Relaxed structures: KInMo2O8

In KInMo2O8, a fraction x of the Mo atoms was replaced by W. Every composition used one cell of 12 atoms with 2 of these sites, and the atoms and the lattice relaxed.

KInMo2O8 (P-3m1), relaxed in r2SCAN (our DFT code):
{"group": "P-3m1", "cell": {"a": 5.835, "c": 7.219}, "sites": [["In", "1b", 0, 0, 0.5], ["K", "1a", 0, 0, 0], ["Mo", "2d", "1/3", "2/3", 0.241], ["O", "2d", "1/3", "2/3", 0.0029], ["O", "6i", 0.1662, 0.3324, 0.3184]]}

KInMo2O8 (P-3m1), relaxed in rMS-RPBEl (VASP):
{"group": "P-3m1", "cell": {"a": 5.929, "c": 7.86}, "sites": [["In", "1b", 0, 0, 0.5], ["K", "1a", 0, 0, 0], ["Mo", "2d", "1/3", "2/3", 0.2634], ["O", "2d", "1/3", "2/3", 0.0437], ["O", "6i", 0.1674, 0.3349, 0.3331]]}

KInMoWO8 (P3m1), relaxed in PBEsol (our DFT code):
{"group": "P3m1", "cell": {"a": 5.846, "c": 7.246}, "sites": [["In", "1a", 0, 0, 0.5007], ["K", "1a", 0, 0, 0.9992], ["Mo", "1c", "2/3", "1/3", 0.7577], ["O", "1b", "1/3", "2/3", 0.0032], ["O", "1c", "2/3", "1/3", 0.995], ["O", "3d", 0.1651, 0.3302, 0.3192], ["O", "3d", 0.3325, 0.1662, 0.6811], ["W", "1b", "1/3", "2/3", 0.2432]]}

KInMoWO8 (P3m1), relaxed in rMS-RPBEl (VASP):
{"group": "P3m1", "cell": {"a": 5.942, "c": 7.861}, "sites": [["In", "1a", 0, 0, 0.5009], ["K", "1a", 0, 0, 0.999], ["Mo", "1c", "2/3", "1/3", 0.7367], ["O", "1b", "1/3", "2/3", 0.0411], ["O", "1c", "2/3", "1/3", 0.9563], ["O", "3d", 0.1664, 0.3329, 0.3337], ["O", "3d", 0.3355, 0.1677, 0.6669], ["W", "1b", "1/3", "2/3", 0.264]]}

KInW2O8 (P-3m1), relaxed in rMS-RPBEl (VASP):
{"group": "P-3m1", "cell": {"a": 5.954, "c": 7.862}, "sites": [["In", "1b", 0, 0, 0.5], ["K", "1a", 0, 0, 0], ["O", "2d", "1/3", "2/3", 0.0411], ["O", "6i", 0.1667, 0.3334, 0.3337], ["W", "2d", "1/3", "2/3", 0.2639]]}
